Pt3Te3SeS2 (R3)

Pt3Te3SeS2 was built from PtSe2 (P-3m1) by replacing 33.3% of the Se by S in an ordered pattern, then replacing 75% of the Se by Te in an ordered pattern.

VASP relaxed the cell in PBEsol, with PBE PAW potentials (S, Se, Te, Pt), a 450 eV cutoff, Gaussian smearing of 0.1 eV. That geometry also served for r2SCAN (VASP). A copy was also relaxed with the machine-learned potential PET-OMat-S.

Computing times, on virtual CPUs of a shared server
Method | k-points | One run
PBEsol (VASP) | 6×6×6 | 2.4 min on 1 CPU
r2SCAN (VASP) | 6×6×6 | 4 min on 2 CPUs
PET-OMat-S | n/a | under 1 s on 1 CPU
One run is the wall time to compute the 9-atom cell from scratch, at fixed geometry with those k-points, plus any analysis of its bands, orbitals and charges, which differs between methods.

The density of states is a broadened average over interpolated bands, and can be 20% or more from the value at the Fermi level itself. The formation energy's elemental references include the S8 molecule.

Trigonal, R3 (No. 146, hexagonal axes), with a = 6.675 Å, c = 14.572 Å
S 3a (0, 0, 0.4162), 3a (0, 0, 0.0839)
Se 3a (0, 0, 0.7568)
Te 9b (0.3323, 0.3368, 0.2423)
Pt 9b (0.0048, 0.3326, 0.0053)

At 0 K, PET-OMat-S finds no imaginary vibration in a supercell of 72 atoms. Its PBEsol energy of mixing from Pt3Se4S2 and Pt3Te4S2 in the R3 structure is −4 meV/atom.

Formation energy (eV/atom): PBEsol gives −0.383, PET-OMat-S gives −0.358
Volume per atom (Å³): PBEsol gives 20.82, PET-OMat-S gives 22.57
Bulk modulus (GPa): PET-OMat-S gives 49
Density of states within 0.4 eV of E_F (states/eV per atom): PBEsol gives 0.29, r2SCAN gives 0.24

It has no band gap in PBEsol, and the states at the Fermi level are mainly Pt d and Te p.